Relaxed structures: HfSSe

The S and Se atoms of HfSSe were arranged in different patterns on the sites that they share. All patterns used one cell of 12 atoms with 8 of these sites, and the atoms and the lattice relaxed.

HfSSe (P3m1), P3m1 order with 38% unlike pairs, relaxed in PBE+D3(BJ) (VASP):
{"group": "P3m1", "cell": {"a": 3.657, "c": 23.691}, "sites": [["Hf", "1b", "1/3", "2/3", 0.2478], ["Hf", "1b", "1/3", "2/3", 0.4991], ["Hf", "1b", "1/3", "2/3", 0.749], ["Hf", "1b", "1/3", "2/3", 0.9977], ["S", "1a", 0, 0, 0.1886], ["S", "1a", 0, 0, 0.4388], ["S", "1a", 0, 0, 0.9385], ["S", "1c", "2/3", "1/3", 0.5593], ["Se", "1a", 0, 0, 0.6811], ["Se", "1c", "2/3", "1/3", 0.0666], ["Se", "1c", "2/3", "1/3", 0.3166], ["Se", "1c", "2/3", "1/3", 0.8169]]}

HfSSe (P3m1), P3m1 order with 50% unlike pairs, relaxed in PBE+D3(BJ) (VASP):
{"group": "P3m1", "cell": {"a": 3.657, "c": 5.924}, "sites": [["Hf", "1c", "2/3", "1/3", 0.0121], ["S", "1a", 0, 0, 0.2487], ["Se", "1b", "1/3", "2/3", 0.7367]]}

HfSSe (P-3m1), P-3m1 order with 38% unlike pairs, relaxed in PBE+D3(BJ) (VASP):
{"group": "P-3m1", "cell": {"a": 3.657, "c": 23.686}, "sites": [["Hf", "2c", 0, 0, 0.1195], ["Hf", "2c", 0, 0, 0.3696], ["S", "2d", "1/3", "2/3", 0.6896], ["S", "2d", "1/3", "2/3", 0.9397], ["Se", "2d", "1/3", "2/3", 0.1883], ["Se", "2d", "1/3", "2/3", 0.4385]]}

HfSSe (P-3m1), P-3m1 order with 12% unlike pairs, relaxed in PBE+D3(BJ) (VASP):
{"group": "P-3m1", "cell": {"a": 3.657, "c": 23.674}, "sites": [["Hf", "2c", 0, 0, 0.1207], ["Hf", "2c", 0, 0, 0.3709], ["S", "2d", "1/3", "2/3", 0.1811], ["S", "2d", "1/3", "2/3", 0.9395], ["Se", "2d", "1/3", "2/3", 0.4388], ["Se", "2d", "1/3", "2/3", 0.697]]}
